Relaxed structures: YHfCo4

One point defect at a time was put into YHfCo4: Co vacancy; Hf-on-Y antisite; Co-on-Hf antisite. The perfect cell has 24 atoms. Its lattice was held, and the atoms relaxed.

YHfCo4 (F-43m), spin-polarized, relaxed in PBEsol (VASP):
{"group": "F-43m", "cell": {"a": 6.897}, "sites": [["Co", "16e", 0.1243, 0.1243, 0.6243], ["Hf", "4c", 0.25, 0.25, 0.25], ["Y", "4a", 0, 0, 0]]}

A neutral Co vacancy in YHfCo4 (F-43m), 24-atom cell, spin-polarized, relaxed in r2SCAN (VASP):
{"group": "R3m", "cell": {"a": 9.92, "c": 12.149}, "sites": [["Co", "9b", 0.0821, 0.1641, 0.8006], ["Co", "9b", 0.1622, 0.0811, 0.4548], ["Co", "9b", 0.1707, 0.3415, 0.9583], ["Co", "18c", 0.0798, 0.4117, 0.7914], ["Hf", "3a", 0, 0, 0.2611], ["Hf", "9b", 0.1763, 0.3527, 0.5754], ["Y", "3a", 0, 0, 0.0156], ["Y", "9b", 0.1792, 0.3585, 0.3276]]}

A neutral Co vacancy in YHfCo4 (F-43m), 24-atom cell, spin-polarized, relaxed in PBEsol (VASP):
{"group": "R3m", "cell": {"a": 9.754, "c": 11.946}, "sites": [["Co", "9b", 0.0826, 0.1651, 0.7997], ["Co", "9b", 0.1629, 0.0814, 0.4554], ["Co", "9b", 0.1694, 0.3388, 0.9593], ["Co", "18c", 0.0819, 0.4135, 0.7912], ["Hf", "3a", 0, 0, 0.2578], ["Hf", "9b", 0.1736, 0.3472, 0.5768], ["Y", "3a", 0, 0, 0.011], ["Y", "9b", 0.1755, 0.3511, 0.3286]]}

A neutral Hf-on-Y antisite in YHfCo4 (F-43m), 24-atom cell, spin-polarized, relaxed in r2SCAN (VASP):
{"group": "P-43m", "cell": {"a": 7.014}, "sites": [["Co", "4e", 0.3749, 0.3749, 0.6251], ["Co", "12i", 0.1219, 0.1219, 0.6295], ["Hf", "1a", 0, 0, 0], ["Hf", "4e", 0.2469, 0.2469, 0.2469], ["Y", "3c", 0, 0.5, 0.5]]}

A neutral Hf-on-Y antisite in YHfCo4 (F-43m), 24-atom cell, spin-polarized, relaxed in PBEsol (VASP):
{"group": "P-43m", "cell": {"a": 6.897}, "sites": [["Co", "4e", 0.3757, 0.3757, 0.6243], ["Co", "12i", 0.121, 0.121, 0.6317], ["Hf", "1a", 0, 0, 0], ["Hf", "4e", 0.2481, 0.2481, 0.2481], ["Y", "3c", 0, 0.5, 0.5]]}

A neutral Co-on-Hf antisite in YHfCo4 (F-43m), 24-atom cell, spin-polarized, relaxed in r2SCAN (VASP):
{"group": "P-43m", "cell": {"a": 7.014}, "sites": [["Co", "1a", 0, 0, 0], ["Co", "4e", 0.3747, 0.3747, 0.3747], ["Co", "12i", 0.1264, 0.1264, 0.3767], ["Hf", "3c", 0, 0.5, 0.5], ["Y", "4e", 0.2346, 0.2346, 0.7654]]}

A neutral Co-on-Hf antisite in YHfCo4 (F-43m), 24-atom cell, spin-polarized, relaxed in PBEsol (VASP):
{"group": "P-43m", "cell": {"a": 6.897}, "sites": [["Co", "1a", 0, 0, 0], ["Co", "4e", 0.376, 0.376, 0.376], ["Co", "12i", 0.1277, 0.1277, 0.3765], ["Hf", "3c", 0, 0.5, 0.5], ["Y", "4e", 0.2347, 0.2347, 0.7653]]}
